Relaxed structures: Ge5Si

Biaxial strain was applied to Ge5Si in the (001) plane. Positive strain is tensile. The atoms and the rest of the lattice relaxed, so that the only stress is the imposed one.

Ge5Si (Imm2), relaxed in PBEsol (GPAW):
{"group": "Imm2", "cell": {"a": 3.996, "b": 11.966, "c": 5.631}, "sites": [["Ge", "2a", 0, 0, 0.7425], ["Ge", "4d", 0, 0.1662, 0.0001], ["Ge", "4d", 0, 0.3359, 0.7534], ["Si", "2b", 0, 0.5, 0.0004]]}

Ge5Si (Imm2), relaxed in optB88-vdW (VASP):
{"group": "Imm2", "cell": {"a": 4.063, "b": 12.169, "c": 5.726}, "sites": [["Ge", "2a", 0, 0, 0.2592], ["Ge", "4d", 0, 0.1661, 0.9998], ["Ge", "4d", 0, 0.3365, 0.2458], ["Si", "2b", 0, 0.5, 0.9996]]}

Ge5Si (Imm2), -0.5% biaxial strain in the (001) plane, relaxed in PBEsol (GPAW):
{"group": "Imm2", "cell": {"a": 3.976, "b": 11.906, "c": 5.653}, "sites": [["Ge", "2a", 0, 0, 0.2575], ["Ge", "4d", 0, 0.1662, 0.9999], ["Ge", "4d", 0, 0.3359, 0.2466], ["Si", "2b", 0, 0.5, 0.9996]]}

Ge5Si (Imm2), -0.5% biaxial strain in the (001) plane, relaxed in optB88-vdW (VASP):
{"group": "Imm2", "cell": {"a": 4.043, "b": 12.108, "c": 5.749}, "sites": [["Ge", "2a", 0, 0, 0.7408], ["Ge", "4d", 0, 0.1661, 0.0002], ["Ge", "4d", 0, 0.3365, 0.7542], ["Si", "2b", 0, 0.5, 0.0004]]}

Ge5Si (Imm2), +0.5% biaxial strain in the (001) plane, relaxed in PBEsol (GPAW):
{"group": "Imm2", "cell": {"a": 4.016, "b": 12.026, "c": 5.609}, "sites": [["Ge", "2a", 0, 0, 0.7424], ["Ge", "4d", 0, 0.1662, 0.0002], ["Ge", "4d", 0, 0.3359, 0.7535], ["Si", "2b", 0, 0.5, 0.0003]]}

Ge5Si (Imm2), +0.5% biaxial strain in the (001) plane, relaxed in optB88-vdW (VASP):
{"group": "Imm2", "cell": {"a": 4.083, "b": 12.229, "c": 5.703}, "sites": [["Ge", "2a", 0, 0, 0.7408], ["Ge", "4d", 0, 0.1662, 0.0002], ["Ge", "4d", 0, 0.3365, 0.7543], ["Si", "2b", 0, 0.5, 0.0003]]}

Ge5Si (Imm2), +1% biaxial strain in the (001) plane, relaxed in PBEsol (GPAW):
{"group": "Imm2", "cell": {"a": 4.036, "b": 12.086, "c": 5.587}, "sites": [["Ge", "2a", 0, 0, 0.7423], ["Ge", "4d", 0, 0.1662, 0.0002], ["Ge", "4d", 0, 0.3359, 0.7535], ["Si", "2b", 0, 0.5, 0.0003]]}

Ge5Si (Imm2), +1% biaxial strain in the (001) plane, relaxed in optB88-vdW (VASP):
{"group": "Imm2", "cell": {"a": 4.104, "b": 12.29, "c": 5.682}, "sites": [["Ge", "2a", 0, 0, 0.7408], ["Ge", "4d", 0, 0.1662, 0.0002], ["Ge", "4d", 0, 0.3365, 0.7543], ["Si", "2b", 0, 0.5, 0.0003]]}

Ge5Si (Imm2), +1% biaxial strain in the (001) plane, relaxed in r2SCAN (VASP):
{"group": "Imm2", "cell": {"a": 4.025, "b": 12.06, "c": 5.583}, "sites": [["Ge", "2a", 0, 0, 0.7422], ["Ge", "4d", 0, 0.1662, 0.0001], ["Ge", "4d", 0, 0.336, 0.7537], ["Si", "2b", 0, 0.5, 0.0001]]}

Ge5Si (Imm2), +1% biaxial strain in the (001) plane, other dimensions held, relaxed in PBEsol (GPAW):
{"group": "Imm2", "cell": {"a": 4.036, "b": 12.086, "c": 5.631}, "sites": [["Ge", "2a", 0, 0, 0.7424], ["Ge", "4d", 0, 0.1662, 0.0002], ["Ge", "4d", 0, 0.3359, 0.7535], ["Si", "2b", 0, 0.5, 0.0002]]}

Ge5Si (Imm2), +1% biaxial strain in the (001) plane, other dimensions held, relaxed in optB88-vdW (VASP):
{"group": "Imm2", "cell": {"a": 4.104, "b": 12.29, "c": 5.726}, "sites": [["Ge", "2a", 0, 0, 0.7408], ["Ge", "4d", 0, 0.1662, 0.0002], ["Ge", "4d", 0, 0.3365, 0.7543], ["Si", "2b", 0, 0.5, 0.0002]]}
